TiNb2In (P42/mmc)

TiNb2In was built from TiNb2Sn (P42/mmc) by replacing Sn by In.

Structure relaxed by r2SCAN in our DFT code. Also run on that structure: PBEsol+SOC (VASP). Relaxed separately: the hybrid HSE06 (our DFT code) and PBEsol (our DFT code).

Computing times, on virtual CPUs of a shared AMD EPYC server
Method | k-points | One run
r2SCAN (our DFT code) | 7×7×7 | 40 s on 1 CPU
r2SCAN (VASP) | 7×7×7 | not given
PBEsol (our DFT code) | 7×7×7 | 31 s on 1 CPU
PBEsol+SOC (VASP) | 7×7×7 | not given
r2SCAN (our DFT code, second run) | 7×7×7 | 29 s on 1 CPU
HSE06 (our DFT code) | 6×6×6 | 65 s on 4 CPUs
HISS (our DFT code) | 6×6×6 | 61 s on 4 CPUs
PBEsol+DMFT (w2dynamics) | 6×6×6 | not given
One run is the wall time to compute the 8-atom cell from scratch, at fixed geometry with those k-points, plus any analysis of its bands, orbitals and charges, which differs between methods. DMFT's k-points and times are for primitive cells, which can have fewer atoms, and one run covers its bands and all the iterations of its loop.

HSE06 tends to make a metal's bands too wide and its moments too large, so a GGA is often nearer to measurement. The density of states is a broadened average over interpolated bands, and can be 20% or more from the value at the Fermi level itself.

Property | Method and value
Formation energy (eV/atom) | r2SCAN gives −0.094, HSE06 gives −0.066, PBEsol gives −0.065
Volume per atom (Å³) | r2SCAN gives 18.46, HSE06 gives 18.24, PBEsol gives 17.96
Bulk modulus (GPa) | HSE06 gives 150, PBEsol gives 150
Density of states at E_F (states/eV per atom) | r2SCAN gives 1.30, HSE06 gives 0.94, PBEsol gives 1.41, PBEsol+SOC gives 1.45
Highest phonon at Γ (cm⁻¹) | HSE06 gives 294

It has no band gap in r2SCAN, and the states at the Fermi level are mainly Nb d and Ti d. It has none in HSE06 or HISS either. Dynamical mean-field theory (PBEsol+DMFT in w2dynamics; U = 3 eV and J = 0.48 eV on Nb d; U = 3.7 eV and J = 0.57 eV on Ti d) describes the paramagnet at 600 K. Such results depend on U and J. The paramagnet is a Fermi liquid. It has a mass enhancement of 1.2 and no large unscreened d moment.

At 0 K, HSE06 finds no imaginary vibration at the zone centre, though the machine-learned potential PET-OMat-S finds almost no stiffness against one strain.

The crystal is tetragonal (P42/mmc). Its primitive cell in POSCAR format:
TiNb2In
1.0
5.2432 0 0
0 5.2432 0
0 0 5.3716
Ti Nb In
2 4 2
Direct
0 0 0.25
0 0 0.75
0.2448 0.5 0.5
0.7552 0.5 0.5
0.5 0.2448 0
0.5 0.7552 0
0 0.5 0
0.5 0 0.5